Crystal record: IrPdNi2Si4 (Pm)

IrPdNi2Si4 was built from PtPdNi2Si4 (Pm; itself made from PtSi by substitution) by replacing Pt by Ir.

PBEsol: plane-wave DFT (VASP), gave the structure
SevenNet-0: machine-learned potential, relaxed for itself

Computing times, on virtual CPUs of a shared server
Method | k-points | One run
PBEsol (VASP) | 8×12×7 | 2.4 min on 4 CPUs
r2SCAN (VASP) | 8×12×7 | 7.7 min on 6 CPUs
SevenNet-0 | n/a | under 1 s on 1 CPU
One run is the wall time to compute the 8-atom cell from scratch, at fixed geometry with those k-points, plus any analysis of its bands, orbitals and charges, which differs between methods.

The density of states is a broadened average over interpolated bands, and can be 20% or more from the value at the Fermi level itself. The properties listed below are for a state with no moment on Ni.

The crystal is monoclinic (Pm). Its primitive cell in fractional coordinates:
a, b, c = 5.324, 3.39, 5.85 Å; α, β, γ = 90°, 89.7°, 90°
Si 0.6673 0 0.0797
Si 0.3248 0.5 0.9229
Si 0.1854 0 0.4238
Si 0.8206 0.5 0.5857
Ni 0.4954 0.5 0.3059
Ni 0.0062 0 0.806
Pd 0.9916 0.5 0.1875
Ir 0.5088 0 0.6885

At 0 K, SevenNet-0 finds no imaginary vibration in a supercell of 32 atoms.

Method | Formation energy (eV/atom) | Volume per atom (Å³) | Bulk modulus (GPa) | Density of states at E_F (states/eV per atom)
PBEsol | −0.626 | 13.20 | n/a | 0.24
SevenNet-0 | −0.571 | 13.44 | 161 | n/a

It has no band gap in PBEsol. Local-orbital BLYP in the program SIESTA disagrees on the formation energy, giving −0.367 eV/atom.